Relaxed structures: RuCu9Al2

Hydrostatic pressure was applied to RuCu9Al2. The atoms and the lattice relaxed at each pressure.

RuCu9Al2 (P-3m1), unstable to distortion according to a learned potential, relaxed in PBEsol (VASP):
{"group": "P-3m1", "cell": {"a": 4.082, "c": 9.993}, "sites": [["Al", "2d", "1/3", "2/3", 0.6676], ["Cu", "1b", 0, 0, 0.5], ["Cu", "2c", 0, 0, 0.2522], ["Cu", "2d", "1/3", "2/3", 0.1632], ["Cu", "2d", "1/3", "2/3", 0.4181], ["Cu", "2d", "1/3", "2/3", 0.9125], ["Ru", "1a", 0, 0, 0]]}

RuCu9Al2 (P-3m1), at 2.5 GPa, relaxed in r2SCAN (VASP):
{"group": "P-3m1", "cell": {"a": 4.073, "c": 9.972}, "sites": [["Al", "2d", "1/3", "2/3", 0.6677], ["Cu", "1b", 0, 0, 0.5], ["Cu", "2c", 0, 0, 0.2531], ["Cu", "2d", "1/3", "2/3", 0.1645], ["Cu", "2d", "1/3", "2/3", 0.4185], ["Cu", "2d", "1/3", "2/3", 0.9124], ["Ru", "1a", 0, 0, 0]]}

RuCu9Al2 (P-3m1), at 5 GPa, relaxed in r2SCAN (VASP):
{"group": "P-3m1", "cell": {"a": 4.054, "c": 9.927}, "sites": [["Al", "2d", "1/3", "2/3", 0.6676], ["Cu", "1b", 0, 0, 0.5], ["Cu", "2c", 0, 0, 0.2533], ["Cu", "2d", "1/3", "2/3", 0.1646], ["Cu", "2d", "1/3", "2/3", 0.4185], ["Cu", "2d", "1/3", "2/3", 0.9121], ["Ru", "1a", 0, 0, 0]]}

RuCu9Al2 (P-3m1), at 5 GPa, relaxed in PBEsol (VASP):
{"group": "P-3m1", "cell": {"a": 4.043, "c": 9.9}, "sites": [["Al", "2d", "1/3", "2/3", 0.6672], ["Cu", "1b", 0, 0, 0.5], ["Cu", "2c", 0, 0, 0.2528], ["Cu", "2d", "1/3", "2/3", 0.1636], ["Cu", "2d", "1/3", "2/3", 0.418], ["Cu", "2d", "1/3", "2/3", 0.9119], ["Ru", "1a", 0, 0, 0]]}

RuCu9Al2 (P-3m1), at 7.5 GPa, relaxed in r2SCAN (VASP):
{"group": "P-3m1", "cell": {"a": 4.036, "c": 9.885}, "sites": [["Al", "2d", "1/3", "2/3", 0.6675], ["Cu", "1b", 0, 0, 0.5], ["Cu", "2c", 0, 0, 0.2535], ["Cu", "2d", "1/3", "2/3", 0.1648], ["Cu", "2d", "1/3", "2/3", 0.4185], ["Cu", "2d", "1/3", "2/3", 0.9119], ["Ru", "1a", 0, 0, 0]]}

RuCu9Al2 (P-3m1), at 7.5 GPa, relaxed in PBEsol (VASP):
{"group": "P-3m1", "cell": {"a": 4.026, "c": 9.858}, "sites": [["Al", "2d", "1/3", "2/3", 0.6671], ["Cu", "1b", 0, 0, 0.5], ["Cu", "2c", 0, 0, 0.253], ["Cu", "2d", "1/3", "2/3", 0.1637], ["Cu", "2d", "1/3", "2/3", 0.418], ["Cu", "2d", "1/3", "2/3", 0.9117], ["Ru", "1a", 0, 0, 0]]}

RuCu9Al2 (P-3m1), at 10 GPa, relaxed in r2SCAN (VASP):
{"group": "P-3m1", "cell": {"a": 4.02, "c": 9.845}, "sites": [["Al", "2d", "1/3", "2/3", 0.6674], ["Cu", "1b", 0, 0, 0.5], ["Cu", "2c", 0, 0, 0.2537], ["Cu", "2d", "1/3", "2/3", 0.1649], ["Cu", "2d", "1/3", "2/3", 0.4186], ["Cu", "2d", "1/3", "2/3", 0.9117], ["Ru", "1a", 0, 0, 0]]}

RuCu9Al2 (P-3m1), at 10 GPa, relaxed in PBEsol (VASP):
{"group": "P-3m1", "cell": {"a": 4.009, "c": 9.818}, "sites": [["Al", "2d", "1/3", "2/3", 0.667], ["Cu", "1b", 0, 0, 0.5], ["Cu", "2c", 0, 0, 0.2532], ["Cu", "2d", "1/3", "2/3", 0.1639], ["Cu", "2d", "1/3", "2/3", 0.418], ["Cu", "2d", "1/3", "2/3", 0.9115], ["Ru", "1a", 0, 0, 0]]}
